Relaxed structures: Ba3Si6N4O9

Biaxial strain was applied to Ba3Si6N4O9 in the (0001) plane. Positive strain is tensile. Indices refer to the conventional cell of the ordered crystal (P3). The atoms and the rest of the lattice relaxed, so that the only stress is the imposed one.

Ba3Si6N4O9 (P3), -3% biaxial strain in the (0001) plane, relaxed in PBEsol (GPAW):
{"group": "P3", "cell": {"a": 7.057, "c": 6.966}, "sites": [["Ba", "1a", 0, 0, 0.5548], ["Ba", "1b", "1/3", "2/3", 0.6989], ["Ba", "1c", "2/3", "1/3", 0.7366], ["N", "1a", 0, 0, 0.0932], ["N", "3d", 0.4189, 0.2913, 0.2021], ["O", "3d", 0.0002, 0.7134, 0.8177], ["O", "3d", 0.1223, 0.4226, 0.0951], ["O", "3d", 0.3803, 0.0004, 0.4816], ["Si", "3d", 0.0389, 0.7824, 0.0419], ["Si", "3d", 0.4465, 0.0659, 0.2598]]}

Ba3Si6N4O9 (P3), -1.5% biaxial strain in the (0001) plane, relaxed in PBEsol (GPAW):
{"group": "P3", "cell": {"a": 7.166, "c": 6.862}, "sites": [["Ba", "1a", 0, 0, 0.5565], ["Ba", "1b", "1/3", "2/3", 0.6953], ["Ba", "1c", "2/3", "1/3", 0.7445], ["N", "1a", 0, 0, 0.0943], ["N", "3d", 0.422, 0.2927, 0.1977], ["O", "3d", 0.0036, 0.716, 0.8148], ["O", "3d", 0.1211, 0.4183, 0.0977], ["O", "3d", 0.3847, 0.007, 0.4845], ["Si", "3d", 0.0394, 0.7844, 0.0422], ["Si", "3d", 0.4484, 0.0695, 0.2589]]}

Ba3Si6N4O9 (P3), +1.5% biaxial strain in the (0001) plane, relaxed in PBEsol (GPAW):
{"group": "P3", "cell": {"a": 7.385, "c": 6.688}, "sites": [["Ba", "1a", 0, 0, 0.5618], ["Ba", "1b", "1/3", "2/3", 0.6884], ["Ba", "1c", "2/3", "1/3", 0.7517], ["N", "1a", 0, 0, 0.0949], ["N", "3d", 0.4271, 0.2954, 0.1904], ["O", "3d", 0.0105, 0.7208, 0.8101], ["O", "3d", 0.1172, 0.4085, 0.1033], ["O", "3d", 0.3932, 0.0183, 0.4895], ["Si", "3d", 0.0397, 0.7874, 0.0432], ["Si", "3d", 0.4515, 0.0761, 0.2571]]}

Ba3Si6N4O9 (P3), +3% biaxial strain in the (0001) plane, relaxed in PBEsol (GPAW):
{"group": "P3", "cell": {"a": 7.494, "c": 6.615}, "sites": [["Ba", "1a", 0, 0, 0.5648], ["Ba", "1b", "1/3", "2/3", 0.6845], ["Ba", "1c", "2/3", "1/3", 0.7527], ["N", "1a", 0, 0, 0.0951], ["N", "3d", 0.4291, 0.2966, 0.187], ["O", "3d", 0.0146, 0.724, 0.8081], ["O", "3d", 0.1148, 0.4033, 0.1066], ["O", "3d", 0.3982, 0.0238, 0.4917], ["Si", "3d", 0.0399, 0.7888, 0.0439], ["Si", "3d", 0.453, 0.0792, 0.2562]]}

Ba3Si6N4O9 (P3), +3% biaxial strain in the (0001) plane, other dimensions held, relaxed in PBEsol (GPAW):
{"group": "P3", "cell": {"a": 7.494, "c": 6.769}, "sites": [["Ba", "1a", 0, 0, 0.5694], ["Ba", "1b", "1/3", "2/3", 0.6805], ["Ba", "1c", "2/3", "1/3", 0.748], ["N", "1a", 0, 0, 0.0941], ["N", "3d", 0.429, 0.2969, 0.186], ["O", "3d", 0.0166, 0.7248, 0.8136], ["O", "3d", 0.1148, 0.4028, 0.1094], ["O", "3d", 0.3998, 0.0258, 0.4863], ["Si", "3d", 0.0401, 0.7887, 0.0453], ["Si", "3d", 0.4528, 0.0796, 0.2547]]}
